Crystal record: CsTmO2 (R-3m)

This crystal was derived from RbTmO2 (R-3m) by replacing Rb by Cs.

How was it computed?
Our DFT code relaxed the cell in PBEsol, with our DFT code's soft PAW datasets, plane waves to 420 eV, Gaussian smearing of 0.1 eV. That geometry also served for the hybrid HSE06 (our DFT code) and AM05+U (VASP; U = 6 eV on Tm f).

Computing times, on virtual CPUs of a shared AMD EPYC server
Method | k-points | One run
PBEsol (our DFT code) | 13×13×13 | 86 s on 2 CPUs
AM05+U (VASP) | 13×13×13 | not given
r2SCAN (VASP) | 13×13×13 | not given
OFR2 (VASP) | 13×13×13 | not given
HSE06 (our DFT code) | 11×11×11 | 4.7 min on 16 CPUs
HSEsol (our DFT code) | 8×8×8 | 56 s on 16 CPUs
One run is the wall time to compute the 4-atom cell from scratch, at fixed geometry with those k-points, plus any analysis of its bands, orbitals and charges, which differs between methods.

PBEsol: Without U the 4f levels lie too near the Fermi level. HSE06: An open 4f shell can settle in one of several states, which need not be the lowest. AM05+U: An open 4f shell can settle in one of several states. HSE06 tends to make a metal's bands too wide and its moments too large, so a GGA is often nearer to measurement. The density of states is a broadened average over interpolated bands, and can be 20% or more from the value at the Fermi level itself. Bulk CsTmO2 was computed with parallel spins. At its relaxed geometry under PBEsol, the lower of two antiparallel starts ends within 15 meV per magnetic atom, so the true order is left open.

Where are the atoms?
The crystal is trigonal (R-3m). Its primitive cell in fractional coordinates:
a, b, c = 3.473, 3.473, 7.004 Å; α, β, γ = 90°, 104.35°, 120°
O 0.4422 0.2211 0.6634
O 0.5578 0.7789 0.3366
Cs 0 0 0
Tm 0 0.5 0.5

What does the calculation predict?
Property | Method and value
Formation energy (eV/atom) | PBEsol gives −2.478
Spin moment per atom (μB) | PBEsol gives 0.50, HSE06 gives 0.50, AM05+U gives 0.50
Volume per atom (Å³) | PBEsol gives 17.53
Bulk modulus (GPa) | PBEsol gives 84
Density of states at E_F (states/eV per atom) | PBEsol gives 1.50, HSE06 gives 0.80, AM05+U gives 1.07
Shear modulus (GPa) | PBEsol gives 41

It has no band gap in PBEsol, and the states at the Fermi level are mainly Tm f. It has none in HSE06 either.

What is known of its stability?
At 0 K, PBEsol finds no imaginary vibration at the zone centre.